Relaxed structures from a DFT study of interstitial Zn in SnO (P4/nmm)

They can include metastable forms and reference structures, such as a clean host or a free molecule. Learned potentials proposed many of the starting structures, and made any amorphous part.

A periodic cell (O50Sn50Zn, charge +1, atomic moments summing to 0.6 μB), relaxed in r2SCAN+rVV10:
101
Lattice="0 -11.3837 4.7668 -7.5891 3.7946 9.5336 -11.3837 3.7946 -4.7668" pbc="T T T"
Sn -12.373 -0.879 -1.168
Sn -8.507 2.815 -1.179
Sn -12.343 2.864 -1.167
Sn -8.551 -1.02 -1.056
O -4.698 -2.846 -0.057
O -10.296 -4.92 -0.026
O -8.35 -2.977 -0.015
O -6.613 -0.937 0.029
O -2.845 -0.937 0.006
O -12.334 0.985 0.017
O -8.531 0.955 0.033
O -4.734 0.961 0.02
O -14.223 2.862 0.004
O -10.414 2.876 -0.029
O -12.38 -2.799 0.072
O -10.469 -0.886 0.09
Sn -10.411 -6.768 1.133
Sn -6.493 -2.859 1.127
Sn -2.824 -2.836 1.142
Sn -6.567 -6.69 1.154
Sn -14.229 0.979 1.18
Sn -6.631 0.955 1.172
Sn -2.836 0.957 1.171
Sn -10.418 1.074 1.172
Sn -14.219 4.742 1.177
Zn -9.292 -3.973 1.448
Sn -11.053 -2.233 1.591
Sn -4.718 -8.551 3.615
Sn -12.335 -4.739 3.63
Sn -4.73 -4.705 3.593
Sn -8.53 -0.918 3.638
Sn -4.734 -0.929 3.615
Sn -16.119 2.858 3.643
Sn -8.513 2.853 3.63
Sn -0.86 -8.522 3.697
Sn -12.317 2.869 3.667
Sn -8.529 -4.723 3.773
Sn -12.416 -0.821 3.781
O -8.53 -6.609 4.742
O -18.01 6.616 4.716
O -0.948 -10.448 4.799
O -6.633 -8.529 4.773
O -2.845 -8.521 4.802
O -12.314 -6.63 4.77
O -4.762 -6.617 4.751
O -14.206 -4.747 4.768
O -10.428 -4.721 4.798
O -6.653 -4.709 4.755
O -2.85 -4.703 4.773
O -12.344 -2.796 4.777
O -8.548 -2.828 4.804
O -4.741 -2.827 4.779
O -10.459 -0.906 4.79
O -6.639 -0.94 4.769
O -16.129 0.978 4.818
O -8.517 0.95 4.779
O -4.73 0.955 4.789
O -10.394 2.846 4.794
O -6.616 2.845 4.781
O -14.229 2.866 4.799
O -16.113 4.748 4.809
O -12.287 4.723 4.837
O -14.248 -0.911 4.877
O -12.336 1.002 4.901
Sn -10.44 -6.641 5.936
Sn -6.635 -6.65 5.921
Sn -2.95 -6.631 5.931
Sn -6.621 0.958 5.945
Sn -18.021 4.746 5.929
Sn -14.225 -2.872 5.958
Sn -10.458 -2.801 5.961
Sn -6.614 -2.805 5.955
Sn -14.268 1.019 6.015
Sn -10.387 0.982 5.981
Sn -14.207 4.745 5.962
Sn -16.009 -1.059 8.299
Sn -4.732 -8.536 8.391
Sn -16.066 -4.786 8.371
Sn -12.271 -4.791 8.401
Sn -8.507 -4.75 8.408
Sn -4.743 -4.717 8.424
Sn -12.27 -0.999 8.37
Sn -8.522 -0.954 8.399
Sn -12.314 2.881 8.373
Sn -8.546 2.851 8.367
O -14.163 -4.792 9.534
O -16.027 -2.928 9.539
O -12.26 -2.903 9.53
O -14.126 -1.039 9.522
O -8.538 0.959 9.536
O -8.496 -6.65 9.555
O -4.717 -6.643 9.553
O -10.381 -4.774 9.567
O -6.618 -4.743 9.573
O -8.516 -2.851 9.557
O -10.413 -0.959 9.557
O -6.64 -0.934 9.567
Sn -6.615 -6.651 10.714
Sn -10.381 -6.648 10.73
Sn -10.403 -2.865 10.71
Sn -6.64 -2.838 10.73

A periodic cell (O50Sn50Zn, charge +1, atomic moments summing to 0.5 μB), relaxed in r2SCAN+rVV10:
101
Lattice="0 -11.3837 4.7668 -7.5891 3.7946 9.5336 -11.3837 3.7946 -4.7668" pbc="T T T"
Sn -12.37 -0.878 -1.169
Sn -8.498 2.819 -1.18
Sn -12.351 2.868 -1.169
Sn -8.549 -1.017 -1.045
O -4.701 -2.847 -0.055
O -10.291 -4.911 -0.003
O -8.352 -2.969 -0.005
O -6.611 -0.934 0.031
O -2.844 -0.935 0.017
O -12.334 0.989 0.011
O -8.531 0.958 0.034
O -4.731 0.962 0.023
O -14.223 2.853 0.026
O -10.414 2.876 -0.039
O -12.384 -2.793 0.082
O -10.473 -0.883 0.113
Sn -10.404 -6.774 1.134
Sn -6.491 -2.849 1.135
Sn -2.826 -2.84 1.144
Sn -6.577 -6.69 1.154
Sn -14.221 0.965 1.18
Sn -6.627 0.953 1.18
Sn -2.839 0.959 1.182
Sn -10.416 1.087 1.174
Sn -14.227 4.742 1.177
Zn -9.278 -3.975 1.458
Sn -11.056 -2.237 1.593
Sn -4.721 -8.549 3.617
Sn -12.343 -4.745 3.628
Sn -4.728 -4.699 3.588
Sn -8.523 -0.914 3.639
Sn -4.726 -0.936 3.617
Sn -16.115 2.851 3.639
Sn -8.511 2.853 3.628
Sn -0.862 -8.517 3.714
Sn -12.315 2.879 3.652
Sn -8.537 -4.715 3.784
Sn -12.387 -0.851 3.79
O -8.528 -6.599 4.735
O -4.762 -6.608 4.746
O -6.661 -4.705 4.744
O -18.011 6.615 4.71
O -0.946 -10.443 4.806
O -6.633 -8.529 4.785
O -2.848 -8.517 4.81
O -12.321 -6.628 4.77
O -14.211 -4.747 4.77
O -10.433 -4.725 4.8
O -2.847 -4.71 4.775
O -12.34 -2.808 4.782
O -8.549 -2.824 4.805
O -4.731 -2.832 4.79
O -14.232 -0.917 4.839
O -10.453 -0.91 4.805
O -6.634 -0.943 4.77
O -8.515 0.95 4.786
O -16.125 0.97 4.811
O -4.731 0.953 4.78
O -10.397 2.85 4.791
O -6.618 2.845 4.787
O -14.224 2.861 4.798
O -16.114 4.742 4.797
O -12.287 4.724 4.833
O -12.333 0.989 4.856
Sn -10.445 -6.646 5.932
Sn -6.63 -6.648 5.923
Sn -2.96 -6.632 5.938
Sn -6.614 0.958 5.944
Sn -18.02 4.745 5.923
Sn -14.232 -2.871 5.952
Sn -10.454 -2.808 5.972
Sn -6.61 -2.805 5.952
Sn -14.262 1.009 5.997
Sn -10.392 0.989 5.977
Sn -14.212 4.742 5.964
Sn -16.007 -1.053 8.301
Sn -4.738 -8.536 8.388
Sn -16.062 -4.789 8.364
Sn -12.275 -4.787 8.402
Sn -8.508 -4.747 8.402
Sn -4.754 -4.722 8.411
Sn -12.279 -0.999 8.37
Sn -8.524 -0.954 8.393
Sn -12.311 2.883 8.376
Sn -8.553 2.853 8.369
O -8.497 -6.646 9.548
O -4.721 -6.637 9.547
O -14.163 -4.798 9.539
O -16.028 -2.93 9.521
O -12.265 -2.902 9.535
O -14.13 -1.029 9.532
O -8.54 0.955 9.531
O -10.383 -4.769 9.566
O -6.622 -4.741 9.571
O -8.517 -2.847 9.553
O -10.419 -0.962 9.552
O -6.638 -0.938 9.561
Sn -10.382 -6.643 10.729
Sn -6.618 -6.649 10.713
Sn -10.405 -2.862 10.711
Sn -6.639 -2.838 10.729

A periodic cell (O24Sn24Zn, charge +1, atomic moments summing to 0.6 μB), relaxed in r2SCAN+rVV10:
49
Lattice="7.5891 -3.7946 4.7668 3.7946 7.5891 -4.7668 -3.7946 7.5891 4.7668" pbc="T T T"
Sn 2.877 6.647 -1.178
Sn 2.904 10.479 -1.172
Sn 6.682 6.613 -1.143
Sn 2.787 3.092 -0.897
O 0.926 6.74 -0.063
O 2.9 8.554 -0.067
O 0.977 10.449 -0.082
O 4.774 6.646 -0.015
O 4.684 2.963 0.099
O 6.682 4.763 0.074
O 2.795 0.976 0.171
O 0.923 2.958 0.173
O 2.803 4.888 0.172
O 2.888 12.263 0.18
O 0.953 14.143 0.169
Sn 1.06 8.595 0.991
Sn 4.801 8.544 1.14
Sn 4.713 0.999 1.233
Sn 4.796 4.846 1.245
Sn 8.602 4.755 1.158
Sn 0.836 4.91 1.236
Sn 0.924 0.964 1.266
Sn 0.873 12.242 1.256
Zn -1.057 8.579 2.463
Sn 2.792 2.803 3.515
Sn 6.63 2.894 3.508
Sn 6.636 6.714 3.501
Sn 2.701 6.782 3.54
Sn 6.683 -0.916 3.639
Sn 6.684 10.411 3.662
Sn 2.806 10.491 3.663
Sn -0.987 6.468 3.861
O 4.682 2.898 4.647
O 2.772 4.79 4.573
O 6.579 4.826 4.574
O 4.635 6.72 4.601
O 2.877 0.932 4.723
O 6.629 1.048 4.726
O 6.72 -2.85 4.753
O 4.809 -0.941 4.778
O 1.002 2.836 4.776
O 6.628 8.485 4.8
O 2.76 8.618 4.778
O 4.77 10.438 4.753
O 0.916 6.654 4.862
Sn 4.586 4.82 5.614
Sn 4.751 1.007 5.883
Sn 4.704 8.544 5.894
Sn 1.034 4.714 5.972

A periodic cell (O24Sn24Zn, charge +2), relaxed in HSE06:
49
Lattice="7.5891 -3.7946 4.7668 3.7946 7.5891 -4.7668 -3.7946 7.5891 4.7668" pbc="T T T"
Sn 2.877 2.964 -1.406
Sn 2.877 6.663 -1.107
Sn 2.888 10.39 -1.097
Sn 6.602 6.663 -0.712
O 0.942 2.86 -0.262
O 4.764 2.867 -0.172
O 2.87 4.715 -0.079
O 8.521 2.869 -0.011
O 0.964 6.607 -0.009
O 0.969 10.443 0
O 6.628 4.765 0.083
O 2.853 8.52 0.061
O 4.708 6.61 0.211
O 8.533 6.633 0.159
O 4.713 10.445 0.218
O 6.611 8.522 0.506
Sn 0.984 0.97 0.666
Sn 4.739 0.959 0.734
Sn 0.975 12.391 1.049
Sn 0.997 4.684 1.073
Sn 0.955 8.531 1.145
Sn 4.661 4.63 1.18
Sn 8.592 4.686 1.213
Sn 4.612 8.521 1.387
Zn 2.814 0.963 2.379
Sn -0.899 6.551 3.386
Sn 6.568 10.398 3.544
Sn 2.893 10.513 3.549
Sn 6.521 -0.863 3.581
Sn 2.911 6.564 3.566
Sn 6.657 6.618 3.646
Sn 6.614 2.816 3.695
Sn 2.83 2.806 4.085
O -0.917 8.561 4.27
O -2.837 6.659 4.529
O 0.965 6.631 4.611
O 6.643 -2.832 4.698
O -0.93 4.762 4.676
O 2.831 8.543 4.671
O 6.638 8.56 4.731
O 6.635 0.923 4.824
O 6.645 4.73 4.792
O 4.74 6.633 4.774
O 2.84 4.716 4.854
O 4.748 2.828 4.969
Sn 0.851 4.848 5.936
Sn 4.739 8.553 5.874
Sn 4.795 4.803 5.977
Sn 4.848 0.911 6.128

A periodic cell (O24Sn24Zn, charge +1, net moment 1 μB), relaxed in HSE06:
49
Lattice="7.5891 -3.7946 4.7668 3.7946 7.5891 -4.7668 -3.7946 7.5891 4.7668" pbc="T T T"
Sn 2.852 2.784 -1.156
Sn 2.875 6.57 -1.129
Sn 2.862 10.464 -1.121
Sn 6.579 6.619 -0.955
O 4.888 2.755 -0.058
O 0.802 2.879 -0.127
O 2.885 8.505 -0.079
O 0.781 14.256 -0.087
O 2.673 0.981 0.029
O 8.583 2.837 0.034
O 2.877 4.596 0.021
O 6.69 4.747 0.047
O 1.021 6.577 -0.004
O 1.01 10.435 0.022
O 4.721 6.556 0.11
O 4.666 10.497 0.15
O 6.552 8.566 0.24
Sn 0.583 0.981 0.928
Sn 5.242 0.956 1.106
Sn 0.931 4.699 1.12
Sn 8.549 4.74 1.138
Sn 1.035 8.507 1.143
Sn 0.935 12.371 1.11
Sn 4.728 4.621 1.18
Sn 4.648 8.517 1.244
Zn 2.894 1.022 2.089
Sn 6.531 -0.816 3.529
Sn 6.552 10.359 3.511
Sn 6.658 2.861 3.648
Sn 2.909 6.538 3.561
Sn 6.688 6.545 3.627
Sn -0.951 6.731 3.633
Sn 2.937 10.479 3.551
Sn 2.752 2.899 3.874
O 6.484 -2.787 4.516
O 3.063 8.49 4.596
O 4.792 6.518 4.741
O 6.64 8.46 4.684
O 4.697 -0.857 4.786
O 6.599 1.016 4.765
O 4.699 2.881 4.78
O 6.722 4.686 4.843
O -0.959 4.885 4.773
O 1.033 6.753 4.751
O 2.797 4.745 4.862
Sn 4.86 8.483 5.867
Sn 4.748 0.99 5.98
Sn 4.78 4.746 5.964
Sn 0.88 4.873 5.973

A periodic cell (O24Sn24Zn), relaxed in HSE06:
49
Lattice="7.5891 -3.7946 4.7668 3.7946 7.5891 -4.7668 -3.7946 7.5891 4.7668" pbc="T T T"
Sn 2.864 2.799 -1.154
Sn 6.571 6.374 -1.111
Sn 2.896 6.551 -1.125
Sn 2.881 10.475 -1.118
O 0.786 2.927 -0.138
O 2.917 8.482 -0.096
O 0.777 14.237 -0.052
O 2.592 0.997 -0.045
O 4.852 2.743 -0.022
O 8.63 2.832 0.05
O 2.871 4.616 0.042
O 1.015 6.586 -0.023
O 8.443 6.689 -0.041
O 1.042 10.425 0.017
O 4.773 6.526 0.088
O 6.7 4.643 0.166
O 6.555 8.681 0.18
O 4.634 10.528 0.178
Sn 0.621 1.014 0.928
Sn 0.886 4.721 1.108
Sn 1.061 8.506 1.138
Sn 0.933 12.357 1.13
Sn 5.302 0.988 1.234
Sn 4.715 4.612 1.222
Sn 8.578 4.743 1.163
Sn 4.71 8.504 1.201
Zn 2.92 0.958 2.132
Sn 6.517 -0.829 3.504
Sn 6.571 10.364 3.525
Sn 6.645 2.9 3.623
Sn 6.693 6.529 3.626
Sn 2.868 6.555 3.588
Sn 2.924 10.453 3.585
Sn -0.944 6.741 3.653
Sn 2.723 2.967 3.83
O 6.515 -2.78 4.519
O 3.077 8.499 4.57
O 6.551 1.027 4.7
O 4.707 2.943 4.737
O 4.782 6.505 4.724
O 6.643 8.428 4.666
O -0.959 4.904 4.802
O 1.019 6.794 4.816
O 6.742 4.714 4.877
O 2.775 4.775 4.91
Sn 4.688 0.99 5.897
Sn 4.865 8.471 5.856
Sn 4.776 4.75 5.967
Sn 0.869 4.89 6.015

A periodic cell (O24Sn24Zn, charge +2), relaxed in DD-RSH-CAM:
49
Lattice="7.5891 -3.7946 4.7668 3.7946 7.5891 -4.7668 -3.7946 7.5891 4.7668" pbc="T T T"
Sn 2.874 2.957 -1.385
Sn 2.874 6.663 -1.086
Sn 2.885 10.392 -1.077
Sn 6.604 6.645 -0.691
O 0.938 2.858 -0.257
O 4.767 2.865 -0.174
O 2.867 4.713 -0.079
O 8.525 2.867 -0.014
O 0.964 6.609 -0.006
O 0.967 10.442 0
O 6.631 4.759 0.092
O 2.852 8.521 0.066
O 4.709 6.608 0.208
O 8.531 6.632 0.161
O 4.714 10.449 0.216
O 6.611 8.523 0.484
Sn 0.966 0.968 0.646
Sn 4.757 0.959 0.712
Sn 0.971 12.388 1.03
Sn 0.993 4.686 1.055
Sn 0.953 8.532 1.131
Sn 4.659 4.629 1.161
Sn 8.598 4.683 1.195
Sn 4.617 8.522 1.366
Zn 2.813 0.964 2.379
Sn -0.902 6.555 3.406
Sn 6.519 -0.861 3.599
Sn 2.917 6.561 3.582
Sn 6.567 10.392 3.555
Sn 2.898 10.515 3.564
Sn 6.614 2.819 3.715
Sn 6.658 6.617 3.661
Sn 2.831 2.824 4.106
O -0.918 8.56 4.293
O -2.842 6.66 4.53
O 0.968 6.634 4.607
O 6.638 -2.835 4.685
O -0.932 4.764 4.678
O 2.838 8.543 4.662
O 6.637 8.559 4.727
O 6.632 0.924 4.824
O 6.646 4.732 4.794
O 4.745 6.632 4.774
O 2.842 4.722 4.863
O 4.747 2.833 4.969
Sn 0.851 4.85 5.918
Sn 4.741 8.552 5.855
Sn 4.8 4.805 5.964
Sn 4.844 0.914 6.109

A periodic cell (O24Sn24Zn, charge +1, net moment 1 μB), relaxed in DD-RSH-CAM:
49
Lattice="7.5891 -3.7946 4.7668 3.7946 7.5891 -4.7668 -3.7946 7.5891 4.7668" pbc="T T T"
Sn 2.85 2.781 -1.138
Sn 2.875 6.575 -1.106
Sn 2.863 10.461 -1.1
Sn 6.584 6.606 -0.94
O 4.895 2.753 -0.052
O 0.792 2.878 -0.128
O 2.886 8.505 -0.063
O 0.775 14.259 -0.087
O 2.661 0.981 0.027
O 8.583 2.836 0.024
O 2.875 4.595 0.022
O 6.693 4.747 0.042
O 1.016 6.576 -0.007
O 1.009 10.435 0.019
O 4.729 6.554 0.107
O 4.676 10.5 0.144
O 6.555 8.567 0.22
Sn 0.583 0.981 0.906
Sn 5.252 0.953 1.098
Sn 0.924 4.7 1.1
Sn 8.546 4.731 1.123
Sn 1.027 8.508 1.127
Sn 0.931 12.371 1.09
Sn 4.727 4.621 1.163
Sn 4.66 8.519 1.227
Zn 2.889 1.023 2.085
Sn 6.523 -0.819 3.546
Sn 6.553 10.36 3.525
Sn 2.915 6.541 3.578
Sn 6.687 6.548 3.642
Sn 2.935 10.474 3.564
Sn 6.652 2.861 3.664
Sn -0.949 6.732 3.651
Sn 2.76 2.91 3.89
O 6.483 -2.787 4.529
O 3.065 8.49 4.605
O 4.795 6.521 4.743
O 6.638 8.461 4.682
O 4.692 -0.862 4.79
O 6.591 1.015 4.76
O 4.698 2.884 4.79
O 6.72 4.687 4.835
O -0.959 4.887 4.777
O 1.042 6.754 4.755
O 2.802 4.745 4.86
Sn 4.864 8.488 5.85
Sn 4.745 0.987 5.964
Sn 4.786 4.752 5.95
Sn 0.883 4.872 5.957

A periodic cell (O24Sn24Zn), relaxed in DD-RSH-CAM:
49
Lattice="7.5891 -3.7946 4.7668 3.7946 7.5891 -4.7668 -3.7946 7.5891 4.7668" pbc="T T T"
Sn 2.865 2.793 -1.133
Sn 6.577 6.355 -1.103
Sn 2.895 6.555 -1.103
Sn 2.881 10.472 -1.097
O 0.776 2.924 -0.139
O 2.917 8.483 -0.081
O 0.77 14.241 -0.054
O 2.577 0.997 -0.036
O 4.86 2.74 -0.014
O 8.63 2.829 0.039
O 2.87 4.614 0.041
O 1.011 6.583 -0.024
O 8.438 6.683 -0.039
O 1.042 10.426 0.018
O 4.782 6.522 0.08
O 6.703 4.639 0.154
O 6.56 8.695 0.166
O 4.642 10.535 0.168
Sn 0.613 1.015 0.909
Sn 0.88 4.719 1.088
Sn 8.573 4.732 1.147
Sn 1.051 8.505 1.121
Sn 0.931 12.361 1.11
Sn 5.31 0.983 1.23
Sn 4.717 4.612 1.204
Sn 4.724 8.507 1.179
Zn 2.912 0.963 2.131
Sn 6.509 -0.832 3.521
Sn 6.57 10.363 3.538
Sn 6.639 2.897 3.637
Sn 6.691 6.535 3.642
Sn 2.875 6.56 3.606
Sn 2.921 10.442 3.595
Sn -0.942 6.746 3.673
Sn 2.732 2.98 3.847
O 6.512 -2.781 4.527
O 3.077 8.497 4.586
O 6.543 1.026 4.696
O 4.707 2.949 4.745
O 4.786 6.51 4.728
O 6.642 8.431 4.668
O -0.959 4.908 4.807
O 1.027 6.791 4.818
O 6.741 4.715 4.865
O 2.779 4.777 4.907
Sn 4.871 8.477 5.843
Sn 4.683 0.987 5.88
Sn 4.783 4.756 5.952
Sn 0.872 4.889 6
